Relaxed structures: LiMnAsO5

One point defect at a time was put into LiMnAsO5: Li vacancy; As-on-Mn antisite (site 1 of 2). The perfect cell has 32 atoms. Its lattice was held, and the atoms relaxed.

LiMnAsO5 (P-1), spin-polarized, relaxed in r2SCAN (VASP):
{"group": "P-1", "cell": {"a": 5.138, "b": 5.369, "c": 6.852, "alpha": 105.15, "beta": 102.54, "gamma": 107.17}, "sites": [["As", "2i", 0.3085, 0.6747, 0.7585], ["Li", "2i", 0.3388, 0.7282, 0.2942], ["Mn", "1a", 0, 0, 0], ["Mn", "1b", 0, 0, 0.5], ["O", "2i", 0.0264, 0.6492, 0.8539], ["O", "2i", 0.0949, 0.9445, 0.2537], ["O", "2i", 0.2952, 0.8611, 0.5901], ["O", "2i", 0.3018, 0.3621, 0.6131], ["O", "2i", 0.3872, 0.2001, 0.03]]}

LiMnAsO5 (P-1), spin-polarized, relaxed in PBEsol (VASP):
{"group": "P-1", "cell": {"a": 5.144, "b": 5.371, "c": 6.839, "alpha": 105.2, "beta": 102.41, "gamma": 107.48}, "sites": [["As", "2i", 0.3074, 0.6775, 0.7592], ["Li", "2i", 0.3396, 0.7276, 0.2914], ["Mn", "1a", 0, 0, 0], ["Mn", "1b", 0, 0, 0.5], ["O", "2i", 0.0231, 0.6476, 0.8563], ["O", "2i", 0.0901, 0.9478, 0.2534], ["O", "2i", 0.2973, 0.8656, 0.5887], ["O", "2i", 0.3011, 0.363, 0.6106], ["O", "2i", 0.3857, 0.1974, 0.026]]}

A neutral Li vacancy in LiMnAsO5 (P-1), 32-atom cell, spin-polarized, relaxed in r2SCAN (VASP):
31
Lattice="3.7452 4.9901 0.0573 3.0588 -2.9106 -6.2219 -3.4624 2.4713 -6.3214" pbc="T T T"
O 3.461 3.66 -10.892
O 1.711 1.825 -9.972
Mn 2.508 3.413 -9.377
O 4.088 2.457 -8.755
O -1.098 2.668 -8.8
O -0.377 -0.025 -8.679
Li 1.427 -0.76 -8.085
Li 0.009 4.375 -8.125
As -1.03 1.277 -7.812
O 1.528 3.161 -7.79
As 4.101 1.085 -7.724
O 2.517 0.793 -7.185
O 1.159 5.952 -7.147
O 0.018 1.381 -6.47
O 5.165 1.152 -6.41
Mn 1.657 2.276 -6.26
Mn 0.283 7.452 -6.257
O -1.807 3.354 -6.078
O 3.315 3.138 -6.016
O 2.169 -1.442 -5.425
O 0.794 3.757 -5.334
O 1.817 1.444 -4.695
As 4.393 3.253 -4.702
As -0.783 3.484 -4.732
Li 1.923 5.341 -4.404
O 3.77 4.611 -3.878
O -0.741 2.093 -3.72
O 4.455 1.996 -3.555
Mn 0.819 1.117 -3.074
O 1.665 2.708 -2.447
O -0.142 0.869 -1.605

A neutral Li vacancy in LiMnAsO5 (P-1), 32-atom cell, spin-polarized, relaxed in PBEsol (VASP):
31
Lattice="3.7359 4.9747 0.0544 3.0658 -2.9092 -6.2048 -3.4764 2.4842 -6.3135" pbc="T T T"
O 3.415 3.686 -10.881
O 1.705 1.817 -9.924
Mn 2.505 3.409 -9.365
O -1.091 2.691 -8.832
O -0.379 -0.024 -8.654
O 4.088 2.471 -8.747
Li -0.013 4.405 -8.092
Li 1.422 -0.766 -8.044
As -1.048 1.306 -7.807
O 1.536 3.129 -7.755
As 4.088 1.09 -7.699
O 2.495 0.775 -7.145
O 1.122 5.947 -7.138
O 5.166 1.156 -6.371
O -0.004 1.398 -6.44
Mn 1.656 2.258 -6.225
O -1.818 3.366 -6.094
O 3.316 3.104 -6.027
O 2.189 -1.423 -5.428
O 0.79 3.794 -5.358
O 1.71 1.491 -4.69
As 4.399 3.226 -4.69
As -0.78 3.477 -4.731
Li 1.917 5.319 -4.42
O 3.743 4.57 -3.842
O -0.757 2.076 -3.706
O 4.46 1.955 -3.531
Mn 0.839 1.121 -3.111
O 1.664 2.711 -2.442
O -0.1 0.854 -1.609
Mn 0.002 0.005 -0.01

A neutral As-on-Mn antisite (site 1 of 2) in LiMnAsO5 (P-1), 32-atom cell, spin-polarized, relaxed in r2SCAN (VASP):
{"group": "P-1", "cell": {"a": 6.239, "b": 7.519, "c": 7.619, "alpha": 67.91, "beta": 88.8, "gamma": 85.81}, "sites": [["As", "1a", 0, 0, 0], ["As", "2i", 0.1176, 0.5586, 0.2011], ["As", "2i", 0.3827, 0.9396, 0.3026], ["Li", "2i", 0.1139, 0.1599, 0.5468], ["Li", "2i", 0.3887, 0.3445, 0.9531], ["Mn", "1h", 0.5, 0.5, 0.5], ["Mn", "2i", 0.2527, 0.7478, 0.7518], ["O", "2i", 0.0265, 0.3371, 0.2802], ["O", "2i", 0.0844, 0.2609, 0.8851], ["O", "2i", 0.0962, 0.9577, 0.8004], ["O", "2i", 0.2171, 0.9285, 0.4853], ["O", "2i", 0.2204, 0.5818, 0.3955], ["O", "2i", 0.2739, 0.9213, 0.1044], ["O", "2i", 0.2861, 0.5737, 0.0193], ["O", "2i", 0.3965, 0.5537, 0.7026], ["O", "2i", 0.4155, 0.2377, 0.6215], ["O", "2i", 0.4721, 0.1616, 0.2145]]}

A neutral As-on-Mn antisite (site 1 of 2) in LiMnAsO5 (P-1), 32-atom cell, spin-polarized, relaxed in PBEsol (VASP):
{"group": "P-1", "cell": {"a": 6.222, "b": 7.507, "c": 7.623, "alpha": 68.16, "beta": 88.82, "gamma": 85.88}, "sites": [["As", "1a", 0, 0, 0], ["As", "2i", 0.1182, 0.5602, 0.1999], ["As", "2i", 0.385, 0.9366, 0.3046], ["Li", "2i", 0.1122, 0.1616, 0.5463], ["Li", "2i", 0.3898, 0.3426, 0.9516], ["Mn", "1h", 0.5, 0.5, 0.5], ["Mn", "2i", 0.2541, 0.7464, 0.7514], ["O", "2i", 0.0248, 0.3367, 0.2791], ["O", "2i", 0.0889, 0.2608, 0.8853], ["O", "2i", 0.0949, 0.9566, 0.7985], ["O", "2i", 0.2171, 0.9264, 0.489], ["O", "2i", 0.2209, 0.5846, 0.3967], ["O", "2i", 0.2774, 0.9177, 0.1031], ["O", "2i", 0.288, 0.5746, 0.0156], ["O", "2i", 0.3989, 0.5572, 0.6997], ["O", "2i", 0.4096, 0.2401, 0.6212], ["O", "2i", 0.4722, 0.1623, 0.2157]]}
